Relaxed structures: MgZn3S2Te2

One point defect at a time was put into MgZn3S2Te2: Mg vacancy (next to 1 S and 3 Te); Te vacancy (site 1 of 4); Te vacancy (site 2 of 4). The perfect cell has 48 atoms. Its lattice was held, and the atoms relaxed.

MgZn3S2Te2 (P3m1), relaxed in r2SCAN:
{"group": "P3m1", "cell": {"a": 4.121, "c": 27.057}, "sites": [["Mg", "1a", 0, 0, 0.744], ["Mg", "1c", "2/3", "1/3", 0.5163], ["S", "1a", 0, 0, 0.0206], ["S", "1a", 0, 0, 0.6535], ["S", "1b", "1/3", "2/3", 0.543], ["S", "1c", "2/3", "1/3", 0.9107], ["Te", "1a", 0, 0, 0.2783], ["Te", "1b", "1/3", "2/3", 0.1441], ["Te", "1b", "1/3", "2/3", 0.7898], ["Te", "1c", "2/3", "1/3", 0.4129], ["Zn", "1a", 0, 0, 0.1066], ["Zn", "1a", 0, 0, 0.3751], ["Zn", "1b", "1/3", "2/3", 0.2412], ["Zn", "1b", "1/3", "2/3", 0.6293], ["Zn", "1b", "1/3", "2/3", 0.8872], ["Zn", "1c", "2/3", "1/3", 0.9971]]}

MgZn3S2Te2 (P3m1), relaxed in PBEsol:
{"group": "P3m1", "cell": {"a": 4.09, "c": 26.931}, "sites": [["Mg", "1a", 0, 0, 0.2561], ["Mg", "1b", "1/3", "2/3", 0.484], ["S", "1a", 0, 0, 0.347], ["S", "1a", 0, 0, 0.9793], ["S", "1b", "1/3", "2/3", 0.0889], ["S", "1c", "2/3", "1/3", 0.4569], ["Te", "1a", 0, 0, 0.7219], ["Te", "1b", "1/3", "2/3", 0.5876], ["Te", "1c", "2/3", "1/3", 0.2093], ["Te", "1c", "2/3", "1/3", 0.8559], ["Zn", "1a", 0, 0, 0.6254], ["Zn", "1a", 0, 0, 0.8935], ["Zn", "1b", "1/3", "2/3", 0.0026], ["Zn", "1c", "2/3", "1/3", 0.1121], ["Zn", "1c", "2/3", "1/3", 0.3707], ["Zn", "1c", "2/3", "1/3", 0.7591]]}

MgZn3S2Te2 (P3m1), relaxed in r2SCAN+D4:
{"group": "P3m1", "cell": {"a": 4.104, "c": 26.958}, "sites": [["Mg", "1a", 0, 0, 0.256], ["Mg", "1b", "1/3", "2/3", 0.4837], ["S", "1a", 0, 0, 0.3466], ["S", "1a", 0, 0, 0.9795], ["S", "1b", "1/3", "2/3", 0.0893], ["S", "1c", "2/3", "1/3", 0.4571], ["Te", "1a", 0, 0, 0.7216], ["Te", "1b", "1/3", "2/3", 0.587], ["Te", "1c", "2/3", "1/3", 0.2101], ["Te", "1c", "2/3", "1/3", 0.8559], ["Zn", "1a", 0, 0, 0.6249], ["Zn", "1a", 0, 0, 0.8935], ["Zn", "1b", "1/3", "2/3", 0.0028], ["Zn", "1c", "2/3", "1/3", 0.1127], ["Zn", "1c", "2/3", "1/3", 0.3707], ["Zn", "1c", "2/3", "1/3", 0.7589]]}

A neutral Mg vacancy (next to 1 S and 3 Te) in MgZn3S2Te2 (P3m1), 48-atom cell, spin-polarized, relaxed in r2SCAN:
{"group": "P31m", "cell": {"a": 7.138, "c": 27.057}, "sites": [["Mg", "2b", "1/3", "2/3", 0.7441], ["Mg", "3c", 0, 0.3323, 0.5204], ["S", "1a", 0, 0, 0.0194], ["S", "1a", 0, 0, 0.6565], ["S", "2b", "1/3", "2/3", 0.02], ["S", "2b", "1/3", "2/3", 0.6543], ["S", "3c", 0, 0.3353, 0.9092], ["S", "3c", 0, 0.6655, 0.544], ["Te", "1a", 0, 0, 0.2789], ["Te", "2b", "1/3", "2/3", 0.2788], ["Te", "3c", 0, 0.3333, 0.4142], ["Te", "3c", 0, 0.667, 0.1438], ["Te", "3c", 0, 0.7105, 0.7872], ["Zn", "1a", 0, 0, 0.1047], ["Zn", "1a", 0, 0, 0.3764], ["Zn", "2b", "1/3", "2/3", 0.1053], ["Zn", "2b", "1/3", "2/3", 0.3764], ["Zn", "3c", 0, 0.3345, 0.9949], ["Zn", "3c", 0, 0.6648, 0.8837], ["Zn", "3c", 0, 0.6668, 0.2407], ["Zn", "3c", 0, 0.6812, 0.6322]]}

A neutral Mg vacancy (next to 1 S and 3 Te) in MgZn3S2Te2 (P3m1), 48-atom cell, spin-polarized, relaxed in PBEsol:
{"group": "P31m", "cell": {"a": 7.085, "c": 26.931}, "sites": [["Mg", "2b", "1/3", "2/3", 0.7446], ["Mg", "3c", 0, 0.3325, 0.5205], ["S", "1a", 0, 0, 0.019], ["S", "1a", 0, 0, 0.6584], ["S", "2b", "1/3", "2/3", 0.0197], ["S", "2b", "1/3", "2/3", 0.6542], ["S", "3c", 0, 0.3355, 0.9089], ["S", "3c", 0, 0.6659, 0.5448], ["Te", "1a", 0, 0, 0.2788], ["Te", "2b", "1/3", "2/3", 0.2787], ["Te", "3c", 0, 0.3334, 0.4141], ["Te", "3c", 0, 0.6672, 0.1437], ["Te", "3c", 0, 0.7175, 0.7872], ["Zn", "1a", 0, 0, 0.1043], ["Zn", "1a", 0, 0, 0.376], ["Zn", "2b", "1/3", "2/3", 0.1049], ["Zn", "2b", "1/3", "2/3", 0.3759], ["Zn", "3c", 0, 0.3346, 0.9947], ["Zn", "3c", 0, 0.6649, 0.8836], ["Zn", "3c", 0, 0.6669, 0.2404], ["Zn", "3c", 0, 0.6812, 0.633]]}

A neutral Mg vacancy (next to 1 S and 3 Te) in MgZn3S2Te2 (P3m1), 48-atom cell, spin-polarized, relaxed in r2SCAN+D4:
{"group": "P31m", "cell": {"a": 7.107, "c": 26.958}, "sites": [["Mg", "2b", "1/3", "2/3", 0.7441], ["Mg", "3c", 0, 0.3325, 0.5205], ["S", "1a", 0, 0, 0.0192], ["S", "1a", 0, 0, 0.6572], ["S", "2b", "1/3", "2/3", 0.0198], ["S", "2b", "1/3", "2/3", 0.6542], ["S", "3c", 0, 0.3354, 0.9091], ["S", "3c", 0, 0.6657, 0.5441], ["Te", "1a", 0, 0, 0.279], ["Te", "2b", "1/3", "2/3", 0.2789], ["Te", "3c", 0, 0.3333, 0.4144], ["Te", "3c", 0, 0.6671, 0.1438], ["Te", "3c", 0, 0.7115, 0.787], ["Zn", "1a", 0, 0, 0.1046], ["Zn", "1a", 0, 0, 0.3764], ["Zn", "2b", "1/3", "2/3", 0.1052], ["Zn", "2b", "1/3", "2/3", 0.3764], ["Zn", "3c", 0, 0.3345, 0.9949], ["Zn", "3c", 0, 0.665, 0.8837], ["Zn", "3c", 0, 0.6668, 0.2407], ["Zn", "3c", 0, 0.6813, 0.6324]]}

A neutral Te vacancy (site 1 of 4) in MgZn3S2Te2 (P3m1), 48-atom cell, relaxed in r2SCAN:
{"group": "P31m", "cell": {"a": 7.138, "c": 27.057}, "sites": [["Mg", "1a", 0, 0, 0.516], ["Mg", "2b", "1/3", "2/3", 0.5104], ["Mg", "3c", 0, 0.6665, 0.7424], ["S", "1a", 0, 0, 0.9108], ["S", "2b", "1/3", "2/3", 0.9109], ["S", "3c", 0, 0.3317, 0.5393], ["S", "3c", 0, 0.6661, 0.6509], ["S", "3c", 0, 0.6669, 0.022], ["Te", "2b", "1/3", "2/3", 0.4086], ["Te", "3c", 0, 0.3332, 0.7886], ["Te", "3c", 0, 0.3343, 0.1465], ["Te", "3c", 0, 0.6697, 0.2826], ["Zn", "1a", 0, 0, 0.9979], ["Zn", "2b", "1/3", "2/3", 0.998], ["Zn", "3c", 0, 0.3314, 0.2444], ["Zn", "3c", 0, 0.3329, 0.6262], ["Zn", "3c", 0, 0.3333, 0.8869], ["Zn", "3c", 0, 0.6673, 0.1086], ["Zn", "3c", 0, 0.7508, 0.3803]]}

A neutral Te vacancy (site 1 of 4) in MgZn3S2Te2 (P3m1), 48-atom cell, relaxed in PBEsol:
{"group": "P31m", "cell": {"a": 7.085, "c": 26.931}, "sites": [["Mg", "1a", 0, 0, 0.5111], ["Mg", "2b", "1/3", "2/3", 0.51], ["Mg", "3c", 0, 0.6663, 0.7417], ["S", "1a", 0, 0, 0.9113], ["S", "2b", "1/3", "2/3", 0.9114], ["S", "3c", 0, 0.3304, 0.5384], ["S", "3c", 0, 0.6654, 0.6498], ["S", "3c", 0, 0.6669, 0.0225], ["Te", "2b", "1/3", "2/3", 0.4077], ["Te", "3c", 0, 0.3331, 0.7893], ["Te", "3c", 0, 0.3345, 0.1473], ["Te", "3c", 0, 0.6697, 0.2836], ["Zn", "1a", 0, 0, 0.9983], ["Zn", "2b", "1/3", "2/3", 0.9984], ["Zn", "3c", 0, 0.3311, 0.6253], ["Zn", "3c", 0, 0.3312, 0.2449], ["Zn", "3c", 0, 0.3333, 0.8874], ["Zn", "3c", 0, 0.6674, 0.1089], ["Zn", "3c", 0, 0.7528, 0.3811]]}

A neutral Te vacancy (site 1 of 4) in MgZn3S2Te2 (P3m1), 48-atom cell, relaxed in r2SCAN+D4:
{"group": "P31m", "cell": {"a": 7.107, "c": 26.958}, "sites": [["Mg", "1a", 0, 0, 0.5133], ["Mg", "2b", "1/3", "2/3", 0.5105], ["Mg", "3c", 0, 0.6664, 0.742], ["S", "1a", 0, 0, 0.9109], ["S", "2b", "1/3", "2/3", 0.911], ["S", "3c", 0, 0.3307, 0.5387], ["S", "3c", 0, 0.6657, 0.6506], ["S", "3c", 0, 0.6669, 0.0221], ["Te", "2b", "1/3", "2/3", 0.4086], ["Te", "3c", 0, 0.3331, 0.7886], ["Te", "3c", 0, 0.3344, 0.1469], ["Te", "3c", 0, 0.6698, 0.2832], ["Zn", "1a", 0, 0, 0.998], ["Zn", "2b", "1/3", "2/3", 0.9981], ["Zn", "3c", 0, 0.3315, 0.2447], ["Zn", "3c", 0, 0.3318, 0.6259], ["Zn", "3c", 0, 0.3333, 0.887], ["Zn", "3c", 0, 0.6674, 0.1087], ["Zn", "3c", 0, 0.752, 0.381]]}

A neutral Te vacancy (site 2 of 4) in MgZn3S2Te2 (P3m1), 48-atom cell, relaxed in r2SCAN:
{"group": "P31m", "cell": {"a": 7.138, "c": 27.057}, "sites": [["Mg", "3c", 0, 0.2611, 0.748], ["Mg", "3c", 0, 0.6655, 0.519], ["S", "1a", 0, 0, 0.544], ["S", "2b", "1/3", "2/3", 0.5461], ["S", "3c", 0, 0.3303, 0.657], ["S", "3c", 0, 0.3334, 0.0181], ["S", "3c", 0, 0.6705, 0.907], ["Te", "1a", 0, 0, 0.1425], ["Te", "2b", "1/3", "2/3", 0.1427], ["Te", "2b", "1/3", "2/3", 0.7838], ["Te", "3c", 0, 0.3331, 0.2782], ["Te", "3c", 0, 0.6663, 0.414], ["Zn", "1a", 0, 0, 0.2407], ["Zn", "1a", 0, 0, 0.6309], ["Zn", "1a", 0, 0, 0.8967], ["Zn", "2b", "1/3", "2/3", 0.241], ["Zn", "2b", "1/3", "2/3", 0.6336], ["Zn", "2b", "1/3", "2/3", 0.8793], ["Zn", "3c", 0, 0.3331, 0.3761], ["Zn", "3c", 0, 0.3336, 0.105], ["Zn", "3c", 0, 0.6643, 0.9945]]}

A neutral Te vacancy (site 2 of 4) in MgZn3S2Te2 (P3m1), 48-atom cell, relaxed in PBEsol:
{"group": "P31m", "cell": {"a": 7.085, "c": 26.931}, "sites": [["Mg", "3c", 0, 0.2595, 0.7485], ["Mg", "3c", 0, 0.6653, 0.5189], ["S", "1a", 0, 0, 0.5445], ["S", "2b", "1/3", "2/3", 0.5467], ["S", "3c", 0, 0.3305, 0.6572], ["S", "3c", 0, 0.3335, 0.018], ["S", "3c", 0, 0.6697, 0.9069], ["Te", "1a", 0, 0, 0.1424], ["Te", "2b", "1/3", "2/3", 0.1427], ["Te", "2b", "1/3", "2/3", 0.7841], ["Te", "3c", 0, 0.3331, 0.278], ["Te", "3c", 0, 0.6663, 0.4137], ["Zn", "1a", 0, 0, 0.2403], ["Zn", "1a", 0, 0, 0.6313], ["Zn", "1a", 0, 0, 0.8961], ["Zn", "2b", "1/3", "2/3", 0.2406], ["Zn", "2b", "1/3", "2/3", 0.6342], ["Zn", "2b", "1/3", "2/3", 0.8797], ["Zn", "3c", 0, 0.3331, 0.3756], ["Zn", "3c", 0, 0.3337, 0.1047], ["Zn", "3c", 0, 0.665, 0.9945]]}

A neutral Te vacancy (site 2 of 4) in MgZn3S2Te2 (P3m1), 48-atom cell, relaxed in r2SCAN+D4:
{"group": "P31m", "cell": {"a": 7.107, "c": 26.958}, "sites": [["Mg", "3c", 0, 0.2606, 0.7484], ["Mg", "3c", 0, 0.6653, 0.5191], ["S", "1a", 0, 0, 0.544], ["S", "2b", "1/3", "2/3", 0.5463], ["S", "3c", 0, 0.3301, 0.6573], ["S", "3c", 0, 0.3335, 0.0178], ["S", "3c", 0, 0.6703, 0.9068], ["Te", "1a", 0, 0, 0.1424], ["Te", "2b", "1/3", "2/3", 0.1426], ["Te", "2b", "1/3", "2/3", 0.7838], ["Te", "3c", 0, 0.3331, 0.2782], ["Te", "3c", 0, 0.6663, 0.4142], ["Zn", "1a", 0, 0, 0.2406], ["Zn", "1a", 0, 0, 0.631], ["Zn", "1a", 0, 0, 0.8957], ["Zn", "2b", "1/3", "2/3", 0.2408], ["Zn", "2b", "1/3", "2/3", 0.634], ["Zn", "2b", "1/3", "2/3", 0.8794], ["Zn", "3c", 0, 0.3331, 0.3761], ["Zn", "3c", 0, 0.3337, 0.1047], ["Zn", "3c", 0, 0.6647, 0.9944]]}
